Orthorhombic CoAsO4 from first principles

The starting structure is a calculated one from the Alexandria database (agm002173087).

The geometry is from HSE06 (our DFT code, 420 eV cutoff) under symmetry constraints. Single-point runs followed with TASK (VASP). Values from r2SCAN (our DFT code) and the machine-learned potential PET-OMat-S follow a separate relaxation.

Computing times, on virtual CPUs of a shared Intel Xeon server
Method | k-points | One run
HSE06 (our DFT code) | 6×6×6 | 88 s on 4 CPUs
HSE06 (VASP) | 3×3×3 | not given
r2SCAN (our DFT code) | 6×6×6 | 81 s on 1 CPU
r2SCAN (our DFT code, second run) | 6×6×6 | 49 s on 1 CPU
TASK (VASP) | 6×6×6 | not given
HSE12 (VASP) | 4×4×4 | not given
PET-OMat-S | n/a | under 1 s on 1 CPU
One run is the wall time to compute the 12-atom cell from scratch, at fixed geometry with those k-points, plus any analysis of its bands, orbitals and charges, which differs between methods. Semilocal runs correct the energies, forces and stresses of HSE06 (VASP) for a coarse k-mesh, and a single run's time leaves them out.

The properties listed below are for a state with no moment on Co. TASK is a meta-GGA for band gaps, whose exchange depends strongly on the kinetic energy density, with LDA correlation.

data_CoAsO4
_symmetry_space_group_name_H-M 'Imma'
_symmetry_Int_Tables_number 74
_cell_length_a 5.592
_cell_length_b 5.641
_cell_length_c 7.862
_cell_angle_alpha 90
_cell_angle_beta 90
_cell_angle_gamma 90
loop_
_atom_site_label
_atom_site_fract_x
_atom_site_fract_y
_atom_site_fract_z
O1 0.2248 0.75 0.0227
O2 0 0.5287 0.2419
Co1 0 0 0
As1 0.25 0.25 0.75

Co has 6 O at 1.90 to 1.91 Å; As has 6 O at 1.79 to 1.88 Å.

Property | Method and value
Band gap (eV) | HSE06 gives 4.22, r2SCAN gives 1.98, TASK gives 1.84
Formation energy (eV/atom) | HSE06 gives −1.212, r2SCAN gives −1.250
Volume per atom (Å³) | HSE06 gives 10.33, r2SCAN gives 10.41, PET-OMat-S gives 10.79
Bulk modulus (GPa) | PET-OMat-S gives 108
Harmonic-mean electron mass (m_e) | r2SCAN gives 1.144
Shear modulus (GPa) | PET-OMat-S gives 70

In HSE06 the gap is indirect. PBEsol+DMFT in the program w2dynamics has no result, as its self-consistent loop didn't settle.

At 0 K, PBEsol in our DFT code finds no imaginary vibration at the zone centre.